Ba3Zn2Pb2Ge2 (Cm)

This crystal was built from Ba3Zn2Sn4 (C2/m) by replacing 50% of the Sn by Pb in an ordered pattern, then replacing Sn by Ge.

The geometry is from r2SCAN (our DFT code, 500 eV cutoff) under symmetry constraints. Values from the hybrid HSE06 (our DFT code) and PBEsol (our DFT code) follow a separate relaxation.

Computing times, on virtual CPUs of a shared AMD EPYC server
Method | k-points | One run
r2SCAN (our DFT code) | 8×8×4 | 3.4 min on 1 CPU
r2SCAN (GPAW) | 8×8×4 | not given
PBEsol (our DFT code) | 8×8×4 | 2.4 min on 1 CPU
r2SCAN+SOC (our DFT code) | 8×8×4 | 3.3 min on 6 CPUs
HSE06 (our DFT code) | 8×8×4 | 83 s on 12 CPUs
One run is the wall time to compute the 9-atom cell from scratch, at fixed geometry with those k-points, plus any analysis of its bands, orbitals and charges, which differs between methods.

HSE06 tends to make a metal's bands too wide and its moments too large, so a GGA is often nearer to measurement. The density of states is a broadened average over interpolated bands, and can be 20% or more from the value at the Fermi level itself.

Property | Method and value
Formation energy (eV/atom) | r2SCAN gives −0.573, HSE06 gives −0.518, PBEsol gives −0.469
Volume per atom (Å³) | r2SCAN gives 31.16, HSE06 gives 31.31, PBEsol gives 29.98
Bulk modulus (GPa) | PBEsol gives 40
Density of states at E_F (states/eV per atom) | r2SCAN gives 0.20, HSE06 gives 0.12, PBEsol gives 0.25

It has no band gap in r2SCAN. It has none in HSE06 either. N12 in the program VASP has no result, as its relaxation didn't settle in 14 steps.

At 0 K, the machine-learned potential MACE-MPA-0 finds no imaginary vibration in a supercell of 36 atoms.

The crystal is monoclinic (Cm). Its primitive cell in JSON:
{"lattice_angstrom": [[-2.3032, -6.4688, 0.0678], [2.3032, -6.4688, 0.0678], [0.0, 1.0484, 9.4014]], "species": ["Zn", "Zn", "Pb", "Pb", "Ge", "Ge", "Ba", "Ba", "Ba"], "fractional": [[0.3837, 0.3837, 0.6985], [0.6187, 0.6187, 0.277], [0.0622, 0.0622, 0.392], [0.2986, 0.2986, 0.9566], [0.9353, 0.9353, 0.6219], [0.6969, 0.6969, 0.0489], [0.0057, 0.0057, 0.997], [0.3384, 0.3384, 0.3335], [0.6605, 0.6605, 0.6746]]}